Orthorhombic La3P2Te from first principles

This crystal was modelled from La3P2S (Immm) by replacing S by Te.

How was it computed?
r2SCAN: meta-GGA DFT (our DFT code), gave the structure
HSE06: hybrid DFT (our DFT code), relaxed for itself
PBEsol: plane-wave DFT (our DFT code), relaxed for itself

Computing times, on virtual CPUs of a shared AMD EPYC server
Method | k-points | One run
r2SCAN (our DFT code) | 8×8×8 | 77 s on 1 CPU
r2SCAN (VASP) | 8×8×8 | not given
PBEsol (our DFT code) | 8×8×8 | 56 s on 1 CPU
r2SCAN (our DFT code, second run) | 8×8×8 | 46 s on 1 CPU
OFR2 (VASP) | 8×8×8 | not given
HSE06 (our DFT code) | 7×7×7 | 46 s on 6 CPUs
One run is the wall time to compute the 6-atom cell from scratch, at fixed geometry with those k-points, plus any analysis of its bands, orbitals and charges, which differs between methods.

The formation energy's elemental references include orthorhombic P. HSE06 tends to make a metal's bands too wide and its moments too large, so a GGA is often nearer to measurement. The density of states is a broadened average over interpolated bands, and can be 20% or more from the value at the Fermi level itself.

What does the calculation predict?
Property | Method and value
Formation energy (eV/atom) | r2SCAN gives −1.865, HSE06 gives −1.843, PBEsol gives −1.609
Volume per atom (Å³) | r2SCAN gives 29.92, HSE06 gives 29.50, PBEsol gives 28.61
Bulk modulus (GPa) | HSE06 gives 71, PBEsol gives 73
Density of states at E_F (states/eV per atom) | r2SCAN gives 0.32, HSE06 gives 0.27, PBEsol gives 0.33
Shear modulus (GPa) | HSE06 gives 43, PBEsol gives 41
Debye temperature from elasticity (K) | HSE06 gives 293, PBEsol gives 285

It has no band gap in r2SCAN, and the states at the Fermi level are mainly La d. It has none in HSE06 either. MS-B86bl in the program VASP has no result, as it failed a test of convergence.

What is known of its stability?
At 0 K, r2SCAN finds no imaginary vibration at the zone centre.

Where are the atoms?
The crystal is orthorhombic (Immm). Its primitive cell in fractional coordinates:
a, b, c = 4.344, 6.246, 7.633 Å; α, β, γ = 114.15°, 106.53°, 90°
P 0.3365 0.8365 0.6729
P 0.6635 0.1635 0.3271
Te 0 0.5 0
La 0 0 0
La 0.6841 0.6841 0.3681
La 0.3159 0.3159 0.6319